Computed properties of YPtGa4 (Cmcm)

The starting structure is a calculated one from the Alexandria database (agm002213285).

Structure relaxed by r2SCAN in our DFT code. Relaxed separately: PBEsol (our DFT code) and the machine-learned potential PET-MAD-S 1.6.

Computing times, on virtual CPUs of a shared AMD EPYC server
Method | k-points | One run
r2SCAN (our DFT code) | 8×8×5 | 2.3 min on 1 CPU
r2SCAN (VASP) | 8×8×5 | not given
PBEsol (our DFT code) | 8×8×5 | 90 s on 1 CPU
r2SCAN+SOC (our DFT code) | 8×8×5 | 90 s on 4 CPUs
HSE06 (our DFT code) | 8×8×5 | 55 s on 16 CPUs
PET-MAD-S 1.6 | n/a | under 1 s on 1 CPU
One run is the wall time to compute the 12-atom cell from scratch, at fixed geometry with those k-points, plus any analysis of its bands, orbitals and charges, which differs between methods.

The density of states is a broadened average over interpolated bands, and can be 20% or more from the value at the Fermi level itself.

Formation energy (eV/atom): r2SCAN gives −0.710, PBEsol gives −0.695, PET-MAD-S 1.6 gives −0.713
Volume per atom (Å³): r2SCAN gives 18.14, PBEsol gives 17.81, PET-MAD-S 1.6 gives 18.15
Bulk modulus (GPa): PBEsol gives 102, PET-MAD-S 1.6 gives 91
Density of states within 0.4 eV of E_F (states/eV per atom): r2SCAN gives 0.26, PBEsol gives 0.28
Shear modulus (GPa): PBEsol gives 42, PET-MAD-S 1.6 gives 40
Debye temperature from elasticity (K): PBEsol gives 281, PET-MAD-S 1.6 gives 273
Highest phonon at Γ (cm⁻¹): PBEsol gives 254, PET-MAD-S 1.6 gives 248

It has no band gap in r2SCAN. It has none in HSE06 either.

At 0 K, PBEsol finds no imaginary vibration at the zone centre.

The crystal is orthorhombic (Cmcm). Its primitive cell in POSCAR format:
YPtGa4
1.0
2.1186 -7.6683 0
2.1186 7.6683 0
0 0 6.6978
Ga Y Pt
8 2 2
Direct
0 0 0.5
0 0 0
0.4399 0.5601 0.75
0.5601 0.4399 0.25
0.822 0.178 0.5498
0.178 0.822 0.4502
0.178 0.822 0.0498
0.822 0.178 0.9502
0.6244 0.3756 0.75
0.3756 0.6244 0.25
0.2797 0.7203 0.75
0.7203 0.2797 0.25